Y2ScRh3Ni6 (C2/m)

This crystal was modelled from ScRhPt2 (P4/mmm) by replacing Pt by Ni, then replacing 66.7% of the Sc by Y in an ordered pattern.

Structure relaxed by r2SCAN in a DFT program. Relaxed separately: PBEsol and the machine-learned potential PET-OMat-S.

Computing times, on virtual CPUs of a shared AMD EPYC server
Method | k-points | One run
r2SCAN | 7×7×5 | 2.9 min on 2 CPUs
PBEsol | 7×7×5 | 80 s on 2 CPUs
r2SCAN+rVV10 | 7×7×5 | 1.9 min on 2 CPUs
PET-OMat-S | n/a | under 1 s on 1 CPU
One run is the wall time to compute the 12-atom cell from scratch, at fixed geometry with those k-points, plus any analysis of its bands, orbitals and charges, which differs between methods.

r2SCAN tends to overstate a metal's moments. The spins were started parallel, and another order may lie lower.

The crystal is monoclinic (C2/m). Its primitive cell in POSCAR format:
Y2ScRh3Ni6
1.0
3.8348 0 3.8348
-3.8355 -3.9094 0.0007
3.8339 -3.907 -3.8339
Y Sc Rh Ni
2 1 3 6
Direct
0.0016 0.0033 0.0064
0.3317 0.6634 0.3269
0.6667 0.3333 0.6667
0.8276 0.6553 0.3426
0.1667 0.3333 0.6667
0.5057 0.0114 0.9907
0.5081 0.5017 0.9882
0.8252 0.1649 0.3451
0.1667 0.8333 0.6667
0.9936 0.5017 0.9882
0.3397 0.1649 0.3451
0.6667 0.8333 0.6667

Property | r2SCAN | PBEsol | PET-OMat-S
Formation energy (eV/atom) | −0.356 | −0.343 | −0.358
Spin moment per atom (μB) | 0.29 | 0.17 | n/a
Volume per atom (Å³) | 14.37 | 13.99 | 14.57
Bulk modulus (GPa) | n/a | 158 | 137

It has no band gap in r2SCAN, and the states at the Fermi level are mainly Ni d and Rh d.

At 0 K, r2SCAN finds no imaginary vibration at the zone centre. Its r2SCAN energy of mixing from ScRhNi2 and YRhNi2 in the P4/mmm structure is +6 meV/atom.